Relaxed structures: Mg2SiO4

In Mg2SiO4, one Mg atom in 8 (site 1 of 2) was replaced by Ru, Pd or Ta. All runs used one cell of 28 atoms, in which the atoms and the lattice relaxed.

Mg2SiO4 (P-3m1), relaxed in vdW-DF3-opt1 (Quantum ESPRESSO):
{"group": "P-3m1", "cell": {"a": 5.941, "c": 4.798}, "sites": [["Mg", "1a", 0, 0, 0], ["Mg", "3f", 0, 0.5, 0.5], ["O", "2d", "1/3", "2/3", 0.2672], ["O", "6i", 0.1875, 0.3749, 0.7765], ["Si", "2d", "1/3", "2/3", 0.9282]]}

Ru substituting for Mg (site 1 of 2) in Mg2SiO4 (P-3m1), 1 in 8, relaxed in HSE06 (our DFT code):
{"group": "P-3m1", "cell": {"a": 5.944, "c": 9.544}, "sites": [["Mg", "1b", 0, 0, 0.5], ["Mg", "6i", 0.0003, 0.5002, 0.7498], ["O", "2d", "1/3", "2/3", 0.3667], ["O", "2d", "1/3", "2/3", 0.8654], ["O", "6i", 0.1889, 0.3777, 0.611], ["O", "6i", 0.1894, 0.3788, 0.1103], ["Ru", "1a", 0, 0, 0], ["Si", "2d", "1/3", "2/3", 0.0338], ["Si", "2d", "1/3", "2/3", 0.5361]]}

Ru substituting for Mg (site 1 of 2) in Mg2SiO4 (P-3m1), 1 in 8, relaxed in PBEsol (our DFT code):
{"group": "P-3m1", "cell": {"a": 5.932, "c": 9.571}, "sites": [["Mg", "1b", 0, 0, 0.5], ["Mg", "6i", 0.0003, 0.5002, 0.7499], ["O", "2d", "1/3", "2/3", 0.3653], ["O", "2d", "1/3", "2/3", 0.8631], ["O", "6i", 0.1877, 0.3754, 0.6108], ["O", "6i", 0.188, 0.376, 0.1089], ["Ru", "1a", 0, 0, 0], ["Si", "2d", "1/3", "2/3", 0.0317], ["Si", "2d", "1/3", "2/3", 0.5353]]}

Ru substituting for Mg (site 1 of 2) in Mg2SiO4 (P-3m1), 1 in 8, relaxed in r2SCAN (our DFT code):
{"group": "P-3m1", "cell": {"a": 5.945, "c": 9.545}, "sites": [["Mg", "1b", 0, 0, 0.5], ["Mg", "6i", 0.0003, 0.5001, 0.7497], ["O", "2d", "1/3", "2/3", 0.3666], ["O", "2d", "1/3", "2/3", 0.8651], ["O", "6i", 0.1886, 0.3772, 0.6111], ["O", "6i", 0.1894, 0.3788, 0.1105], ["Ru", "1a", 0, 0, 0], ["Si", "2d", "1/3", "2/3", 0.0335], ["Si", "2d", "1/3", "2/3", 0.536]]}

Ru substituting for Mg (site 1 of 2) in Mg2SiO4 (P-3m1), 1 in 8, relaxed in vdW-DF3-opt1 (Quantum ESPRESSO):
{"group": "P-3m1", "cell": {"a": 5.937, "c": 9.585}, "sites": [["Mg", "1b", 0, 0, 0.5], ["Mg", "6i", 0.0003, 0.5001, 0.7498], ["O", "2d", "1/3", "2/3", 0.3652], ["O", "2d", "1/3", "2/3", 0.8632], ["O", "6i", 0.1874, 0.3749, 0.6111], ["O", "6i", 0.1881, 0.3761, 0.1098], ["Ru", "1a", 0, 0, 0], ["Si", "2d", "1/3", "2/3", 0.032], ["Si", "2d", "1/3", "2/3", 0.5353]]}

Pd substituting for Mg (site 1 of 2) in Mg2SiO4 (P-3m1), 1 in 8, spin-polarized, relaxed in HSE06 (our DFT code):
{"group": "P-3m1", "cell": {"a": 6.012, "c": 9.546}, "sites": [["Mg", "1b", 0, 0, 0.5], ["Mg", "6i", 0.0001, 0.5, 0.749], ["O", "2d", "1/3", "2/3", 0.3679], ["O", "2d", "1/3", "2/3", 0.8677], ["O", "6i", 0.19, 0.38, 0.6114], ["O", "6i", 0.1919, 0.3838, 0.1142], ["Pd", "1a", 0, 0, 0], ["Si", "2d", "1/3", "2/3", 0.0365], ["Si", "2d", "1/3", "2/3", 0.5369]]}

Pd substituting for Mg (site 1 of 2) in Mg2SiO4 (P-3m1), 1 in 8, spin-polarized, relaxed in PBEsol (our DFT code):
{"group": "P-3m1", "cell": {"a": 6.006, "c": 9.575}, "sites": [["Mg", "1b", 0, 0, 0.5], ["Mg", "6i", 0.0003, 0.5001, 0.7491], ["O", "2d", "1/3", "2/3", 0.3666], ["O", "2d", "1/3", "2/3", 0.866], ["O", "6i", 0.189, 0.378, 0.6111], ["O", "6i", 0.191, 0.3819, 0.1137], ["Pd", "1a", 0, 0, 0], ["Si", "2d", "1/3", "2/3", 0.0351], ["Si", "2d", "1/3", "2/3", 0.5362]]}

Pd substituting for Mg (site 1 of 2) in Mg2SiO4 (P-3m1), 1 in 8, spin-polarized, relaxed in r2SCAN (our DFT code):
{"group": "P-3m1", "cell": {"a": 6.008, "c": 9.55}, "sites": [["Mg", "1b", 0, 0, 0.5], ["Mg", "6i", 0.0001, 0.5001, 0.749], ["O", "2d", "1/3", "2/3", 0.3678], ["O", "2d", "1/3", "2/3", 0.8675], ["O", "6i", 0.1897, 0.3793, 0.6114], ["O", "6i", 0.1918, 0.3836, 0.1144], ["Pd", "1a", 0, 0, 0], ["Si", "2d", "1/3", "2/3", 0.0363], ["Si", "2d", "1/3", "2/3", 0.5368]]}

Ta substituting for Mg (site 1 of 2) in Mg2SiO4 (P-3m1), 1 in 8, spin-polarized, relaxed in HSE06 (our DFT code):
{"group": "P-3m1", "cell": {"a": 6.057, "c": 9.485}, "sites": [["Mg", "1b", 0, 0, 0.5], ["Mg", "6i", 0.0001, 0.5001, 0.2506], ["O", "2d", "1/3", "2/3", 0.366], ["O", "2d", "1/3", "2/3", 0.8641], ["O", "6i", 0.1908, 0.3816, 0.6108], ["O", "6i", 0.1929, 0.3858, 0.1098], ["Si", "2d", "1/3", "2/3", 0.0336], ["Si", "2d", "1/3", "2/3", 0.5365], ["Ta", "1a", 0, 0, 0]]}

Ta substituting for Mg (site 1 of 2) in Mg2SiO4 (P-3m1), 1 in 8, spin-polarized, relaxed in PBEsol (our DFT code):
{"group": "P-3m1", "cell": {"a": 6.043, "c": 9.52}, "sites": [["Mg", "1b", 0, 0, 0.5], ["Mg", "6i", 0.0002, 0.5001, 0.7492], ["O", "2d", "1/3", "2/3", 0.3642], ["O", "2d", "1/3", "2/3", 0.8618], ["O", "6i", 0.1896, 0.3792, 0.6103], ["O", "6i", 0.1912, 0.3824, 0.108], ["Si", "2d", "1/3", "2/3", 0.0316], ["Si", "2d", "1/3", "2/3", 0.5354], ["Ta", "1a", 0, 0, 0]]}

Ta substituting for Mg (site 1 of 2) in Mg2SiO4 (P-3m1), 1 in 8, spin-polarized, relaxed in r2SCAN (our DFT code):
{"group": "P-3m1", "cell": {"a": 6.056, "c": 9.486}, "sites": [["Mg", "1b", 0, 0, 0.5], ["Mg", "6i", 0.0002, 0.5001, 0.2506], ["O", "2d", "1/3", "2/3", 0.3657], ["O", "2d", "1/3", "2/3", 0.8637], ["O", "6i", 0.1905, 0.381, 0.6108], ["O", "6i", 0.1927, 0.3854, 0.1096], ["Si", "2d", "1/3", "2/3", 0.0333], ["Si", "2d", "1/3", "2/3", 0.5364], ["Ta", "1a", 0, 0, 0]]}
